Relaxed structures: Sc2GaAlN4

In Sc2GaAlN4, a fraction x of the Al atoms was replaced by B. Every composition used one cell of 16 atoms with 2 of these sites, and the atoms and the lattice relaxed.

Sc2GaAlN4 (P1), relaxed in r2SCAN (VASP):
16
Lattice="0.8161 -5.0162 1.5336 0.0006 -0.0008 6.1316 -5.3298 0.0049 -3.0663" pbc="T T T"
N -4.391 -1.212 -1.534
Al -1.856 -4.995 0.001
Sc -3.545 -2.5 0
N -1.82 -1.204 -0.002
Sc -0.036 -0.019 0
N -2.63 -3.833 1.533
Ga -0.95 -2.553 1.536
N -4.391 -1.212 1.532
Al -1.855 -4.995 3.066
N -0.162 -3.735 3.067
Sc -3.545 -2.5 3.065
N -1.82 -1.204 3.063
Sc -0.036 -0.019 3.066
N -2.629 -3.833 4.599
Ga -0.949 -2.553 4.602
N -0.161 -3.736 6.133

Sc2GaAlN4 (started in P1), relaxed in PBEsol (VASP) (doubtful: it relaxed to a cell whose proportions differ from the given one's by over 8%):
{"group": "Cm", "cell": {"a": 10.126, "b": 3.056, "c": 5.302, "beta": 99.18}, "sites": [["Al", "2a", 0.4986, 0, 0.5012], ["Ga", "2a", 0.2537, 0.5, 0.2535], ["N", "2a", 0.1198, 0, 0.3789], ["N", "2a", 0.1217, 0.5, 0.8628], ["N", "2a", 0.3726, 0, 0.1429], ["N", "2a", 0.3819, 0.5, 0.6123], ["Sc", "2a", 0.0016, 0, 0.0073], ["Sc", "2a", 0.2501, 0, 0.7411]]}

Sc4Ga2AlBN8 (P1), relaxed in PBEsol (VASP):
16
Lattice="0.8983 -5.2398 1.3742 -0.0873 0.2411 6.3292 -5.0966 0.026 -3.0889" pbc="T T T"
N -4.246 -1.466 -1.611
B -1.654 -4.184 -0.163
Sc -3.559 -2.517 0.018
N -1.632 -1.432 0.128
Al -2.501 -0.056 1.109
N -2.378 -4.097 1.165
N -4.139 -1.041 1.631
Ga -0.865 -2.574 1.656
N -0.097 -4.127 2.858
N -1.587 -1.473 3.117
Sc -0.25 0.12 3.16
Sc -3.444 -2.378 3.291
Sc -5.032 0.188 3.316
N -2.534 -3.613 4.948
Ga -1.033 -2.112 4.863
N -0.231 -3.779 6.055

Sc2GaBN4 (P1), relaxed in r2SCAN (VASP) (doubtful: a reported test of magnetic order or of stability may not show what is said of it):
16
Lattice="0.7108 -5.6255 2.0942 0.2664 -0.5773 6.3487 -5.6576 0.0782 -3.4059" pbc="T T T"
N -4.773 -1.563 -1.783
Sc -3.53 -2.699 -0.199
N -1.683 -1.862 -0.061
Sc -0.079 -0.166 0.099
B -1.972 -4.749 1.094
N -3.256 -4.5 1.355
Ga -0.761 -2.649 1.433
N -4.64 -1.851 1.392
Sc -3.396 -2.988 2.975
N -1.55 -2.15 3.114
Sc 0.054 -0.455 3.274
N -0.505 -4.907 4.041
B -1.839 -5.037 4.268
N -3.123 -4.789 4.529
Ga -0.628 -2.937 4.607
N -0.372 -5.196 7.216

Sc2GaBN4 (P1), relaxed in PBEsol (VASP) (doubtful: a reported test of magnetic order or of stability may not show what is said of it):
16
Lattice="0.6935 -5.5744 2.0736 0.2456 -0.57 6.2967 -5.6204 0.0687 -3.3618" pbc="T T T"
N -4.741 -1.557 -1.745
Sc -3.519 -2.685 -0.189
N -1.691 -1.824 -0.057
Sc -0.065 -0.156 0.118
B -1.971 -4.728 1.082
N -3.261 -4.472 1.344
Ga -0.772 -2.623 1.425
N -4.618 -1.842 1.404
Sc -3.396 -2.97 2.959
N -1.569 -2.109 3.091
Sc 0.058 -0.441 3.267
N -0.509 -4.867 3.996
B -1.848 -5.013 4.23
N -3.138 -4.757 4.492
Ga -0.65 -2.908 4.573
N -0.387 -5.152 7.144
